Relaxed structures: PbGe2C

Hydrostatic pressure was applied to PbGe2C. The atoms and the lattice relaxed at each pressure.

PbGe2C (P3m1), unstable to distortion according to a learned potential, relaxed in rev-vdW-DF2 (VASP):
{"group": "P3m1", "cell": {"a": 3.248, "c": 8.592}, "sites": [["C", "1b", "1/3", "2/3", 0.537], ["Ge", "1c", "2/3", "1/3", 0.1679], ["Ge", "1c", "2/3", "1/3", 0.4702], ["Pb", "1b", "1/3", "2/3", 0.8249]]}

PbGe2C (P3m1), at 0.5 GPa, relaxed in rev-vdW-DF2 (VASP):
{"group": "P3m1", "cell": {"a": 3.243, "c": 8.554}, "sites": [["C", "1b", "1/3", "2/3", 0.537], ["Ge", "1c", "2/3", "1/3", 0.1671], ["Ge", "1c", "2/3", "1/3", 0.47], ["Pb", "1b", "1/3", "2/3", 0.8259]]}

PbGe2C (P3m1), at 1 GPa, relaxed in rev-vdW-DF2 (VASP):
{"group": "P3m1", "cell": {"a": 3.237, "c": 8.524}, "sites": [["C", "1b", "1/3", "2/3", 0.5372], ["Ge", "1c", "2/3", "1/3", 0.1666], ["Ge", "1c", "2/3", "1/3", 0.4698], ["Pb", "1b", "1/3", "2/3", 0.8264]]}

PbGe2C (P3m1), at 1.5 GPa, relaxed in rev-vdW-DF2 (VASP):
{"group": "P3m1", "cell": {"a": 3.232, "c": 8.493}, "sites": [["C", "1b", "1/3", "2/3", 0.5373], ["Ge", "1c", "2/3", "1/3", 0.166], ["Ge", "1c", "2/3", "1/3", 0.4696], ["Pb", "1b", "1/3", "2/3", 0.8271]]}

PbGe2C (P3m1), at 2 GPa, relaxed in rev-vdW-DF2 (VASP):
{"group": "P3m1", "cell": {"a": 3.227, "c": 8.464}, "sites": [["C", "1b", "1/3", "2/3", 0.5373], ["Ge", "1c", "2/3", "1/3", 0.1655], ["Ge", "1c", "2/3", "1/3", 0.4694], ["Pb", "1b", "1/3", "2/3", 0.8278]]}
